Crystal record: Te2SnO6 (P21/c)

Te2SnO6 was modelled from Te2GeO6 (P21/c) by replacing Ge by Ti, then replacing Ti by Sn.

Method
VASP relaxed the cell in PBEsol, with PBE PAW potentials (O, Sn_d, Te), a 520 eV cutoff, Gaussian smearing of 0.02 eV. A copy was also relaxed with the machine-learned potential MACE-MPA-0.

Computing times, on virtual CPUs of a shared server
Method | k-points | One run
PBEsol (VASP) | 5×3×3 | 6 min on 2 CPUs
MACE-MPA-0 | n/a | under 1 s on 1 CPU
One run is the wall time to compute the 18-atom cell from scratch, at fixed geometry with those k-points, plus any analysis of its bands, orbitals and charges, which differs between methods.

Spin-orbit coupling is left out of the properties listed below, though the crystal holds Te.

Properties
Method | Band gap (eV) | Formation energy (eV/atom) | Volume per atom (Å³) | Bulk modulus (GPa)
PBEsol | 3.81 | −1.300 | 17.38 | n/a
MACE-MPA-0 | n/a | −1.406 | 18.82 | 22

In PBEsol the gap is indirect; the valence edge is mainly O p; the conduction edge is mainly Te p, O p and Sn s.

Stability
At 0 K, MACE-MPA-0 finds no imaginary vibration in a supercell of 72 atoms.

Structure
The crystal is monoclinic (P21/c). Its primitive cell in extended XYZ format, in Å:
18
Lattice="5.548 0 -0.0137 0 6.9524 0 -5.3735 0 8.1224" pbc="T T T"
O 2.432 4.16 1.902
O -2.257 2.792 6.206
O -3.709 5.044 7.335
O 1.197 1.568 4.835
O -0.255 6.268 5.964
O 1.021 2.381 0.053
O 1.84 5.857 3.994
O -0.846 4.572 8.055
O -1.666 1.095 4.114
O 3.883 1.908 0.774
O -1.022 5.385 3.273
O 0.429 0.684 2.145
Sn 0.087 0 4.054
Sn 2.774 3.476 -0.007
Te -2.746 1.032 5.694
Te 2.921 5.921 2.415
Te -0.059 2.444 1.633
Te 0.234 4.508 6.476

Sn has 6 O at 2.06 to 2.07 Å; Te has 3 O at 1.89 to 1.91 Å.